Relaxed structures: TiTaNbAl9

In TiTaNbAl9, every Nb atom was replaced by Ni, Mo, Hf or W. Each began in the structure of TiTaNbAl9, and the atoms and the lattice relaxed within its symmetry.

TiTaNbAl9 (Fmm2), relaxed in revTPSS (VASP):
{"group": "Fmm2", "cell": {"a": 5.409, "b": 8.554, "c": 16.216}, "sites": [["Al", "4a", 0, 0, 0.1669], ["Al", "4a", 0, 0, 0.5016], ["Al", "4a", 0, 0, 0.8316], ["Al", "8b", 0.25, 0.25, 0.0835], ["Al", "8b", 0.25, 0.25, 0.2497], ["Al", "8b", 0.25, 0.25, 0.4168], ["Nb", "4a", 0, 0, 0.3339], ["Ta", "4a", 0, 0, 0.9994], ["Ti", "4a", 0, 0, 0.6667]]}

TiTaNiAl9 (Fmm2), unstable to distortion according to a learned potential, relaxed in revTPSS (VASP):
{"group": "Fmm2", "cell": {"a": 5.425, "b": 8.23, "c": 16.323}, "sites": [["Al", "4a", 0, 0, 0.1709], ["Al", "4a", 0, 0, 0.4954], ["Al", "4a", 0, 0, 0.8339], ["Al", "8b", 0.25, 0.25, 0.0847], ["Al", "8b", 0.25, 0.25, 0.2507], ["Al", "8b", 0.25, 0.25, 0.4169], ["Ni", "4a", 0, 0, 0.3261], ["Ta", "4a", 0, 0, 0.0024], ["Ti", "4a", 0, 0, 0.6671]]}

TiTaNiAl9 (Fmm2), unstable to distortion according to a learned potential, relaxed in PBEsol (SIESTA):
{"group": "Fmm2", "cell": {"a": 5.424, "b": 8.226, "c": 16.326}, "sites": [["Al", "4a", 0, 0, 0.1708], ["Al", "4a", 0, 0, 0.495], ["Al", "4a", 0, 0, 0.8342], ["Al", "8b", 0.25, 0.25, 0.085], ["Al", "8b", 0.25, 0.25, 0.251], ["Al", "8b", 0.25, 0.25, 0.4168], ["Ni", "4a", 0, 0, 0.3241], ["Ta", "4a", 0, 0, 0.0028], ["Ti", "4a", 0, 0, 0.6674]]}

TiTaMoAl9 (Fmm2), relaxed in revTPSS (VASP):
{"group": "Fmm2", "cell": {"a": 5.379, "b": 8.446, "c": 16.135}, "sites": [["Al", "4a", 0, 0, 0.1679], ["Al", "4a", 0, 0, 0.501], ["Al", "4a", 0, 0, 0.8311], ["Al", "8b", 0.25, 0.25, 0.0838], ["Al", "8b", 0.25, 0.25, 0.2498], ["Al", "8b", 0.25, 0.25, 0.4163], ["Mo", "4a", 0, 0, 0.3348], ["Ta", "4a", 0, 0, 0.9979], ["Ti", "4a", 0, 0, 0.6675]]}

TiTaMoAl9 (Fmm2), relaxed in PBEsol (SIESTA):
{"group": "Fmm2", "cell": {"a": 5.386, "b": 8.45, "c": 16.156}, "sites": [["Al", "4a", 0, 0, 0.1678], ["Al", "4a", 0, 0, 0.5011], ["Al", "4a", 0, 0, 0.8311], ["Al", "8b", 0.25, 0.25, 0.0839], ["Al", "8b", 0.25, 0.25, 0.2498], ["Al", "8b", 0.25, 0.25, 0.4162], ["Mo", "4a", 0, 0, 0.3347], ["Ta", "4a", 0, 0, 0.998], ["Ti", "4a", 0, 0, 0.6675]]}

TiTaHfAl9 (Fmm2), relaxed in revTPSS (VASP):
{"group": "Fmm2", "cell": {"a": 5.443, "b": 8.645, "c": 16.34}, "sites": [["Al", "4a", 0, 0, 0.165], ["Al", "4a", 0, 0, 0.5031], ["Al", "4a", 0, 0, 0.832], ["Al", "8b", 0.25, 0.25, 0.0834], ["Al", "8b", 0.25, 0.25, 0.2487], ["Al", "8b", 0.25, 0.25, 0.4178], ["Hf", "4a", 0, 0, 0.3333], ["Ta", "4a", 0, 0, 0.9994], ["Ti", "4a", 0, 0, 0.6674]]}

TiTaHfAl9 (Fmm2), relaxed in PBEsol (SIESTA):
{"group": "Fmm2", "cell": {"a": 5.446, "b": 8.647, "c": 16.353}, "sites": [["Al", "4a", 0, 0, 0.1651], ["Al", "4a", 0, 0, 0.503], ["Al", "4a", 0, 0, 0.832], ["Al", "8b", 0.25, 0.25, 0.0836], ["Al", "8b", 0.25, 0.25, 0.2487], ["Al", "8b", 0.25, 0.25, 0.4177], ["Hf", "4a", 0, 0, 0.3332], ["Ta", "4a", 0, 0, 0.9995], ["Ti", "4a", 0, 0, 0.6673]]}

TiTaWAl9 (Fmm2), relaxed in revTPSS (VASP):
{"group": "Fmm2", "cell": {"a": 5.378, "b": 8.423, "c": 16.131}, "sites": [["Al", "4a", 0, 0, 0.1676], ["Al", "4a", 0, 0, 0.5012], ["Al", "4a", 0, 0, 0.8311], ["Al", "8b", 0.25, 0.25, 0.0838], ["Al", "8b", 0.25, 0.25, 0.25], ["Al", "8b", 0.25, 0.25, 0.4161], ["Ta", "4a", 0, 0, 0.998], ["Ti", "4a", 0, 0, 0.6674], ["W", "4a", 0, 0, 0.3347]]}

TiTaWAl9 (Fmm2), relaxed in PBEsol (SIESTA):
{"group": "Fmm2", "cell": {"a": 5.388, "b": 8.434, "c": 16.162}, "sites": [["Al", "4a", 0, 0, 0.1674], ["Al", "4a", 0, 0, 0.5014], ["Al", "4a", 0, 0, 0.8311], ["Al", "8b", 0.25, 0.25, 0.0839], ["Al", "8b", 0.25, 0.25, 0.2498], ["Al", "8b", 0.25, 0.25, 0.4162], ["Ta", "4a", 0, 0, 0.9981], ["Ti", "4a", 0, 0, 0.6674], ["W", "4a", 0, 0, 0.3346]]}

TiTaNiAl9 (Fmm2), held on the lattice of TiTaNbAl9, relaxed in PBE (VASP):
{"group": "Fmm2", "cell": {"a": 5.445, "b": 8.618, "c": 16.324}, "sites": [["Al", "4a", 0, 0, 0.17], ["Al", "4a", 0, 0, 0.4941], ["Al", "4a", 0, 0, 0.8351], ["Al", "8b", 0.25, 0.25, 0.0855], ["Al", "8b", 0.25, 0.25, 0.2511], ["Al", "8b", 0.25, 0.25, 0.4183], ["Ni", "4a", 0, 0, 0.3191], ["Ta", "4a", 0, 0, 0.0035], ["Ti", "4a", 0, 0, 0.6683]]}

TiTaNiAl9 (Fmm2), held on the lattice of TiTaNbAl9, relaxed in revTPSS (VASP):
{"group": "Fmm2", "cell": {"a": 5.409, "b": 8.554, "c": 16.216}, "sites": [["Al", "4a", 0, 0, 0.1708], ["Al", "4a", 0, 0, 0.4939], ["Al", "4a", 0, 0, 0.8347], ["Al", "8b", 0.25, 0.25, 0.085], ["Al", "8b", 0.25, 0.25, 0.2508], ["Al", "8b", 0.25, 0.25, 0.4179], ["Ni", "4a", 0, 0, 0.3224], ["Ta", "4a", 0, 0, 0.0033], ["Ti", "4a", 0, 0, 0.6675]]}

TiTaNiAl9 (Fmm2), held on the lattice of TiTaNbAl9, relaxed in PBEsol (SIESTA):
{"group": "Fmm2", "cell": {"a": 5.413, "b": 8.557, "c": 16.227}, "sites": [["Al", "4a", 0, 0, 0.1703], ["Al", "4a", 0, 0, 0.4935], ["Al", "4a", 0, 0, 0.8352], ["Al", "8b", 0.25, 0.25, 0.0856], ["Al", "8b", 0.25, 0.25, 0.2513], ["Al", "8b", 0.25, 0.25, 0.418], ["Ni", "4a", 0, 0, 0.3192], ["Ta", "4a", 0, 0, 0.0039], ["Ti", "4a", 0, 0, 0.6682]]}
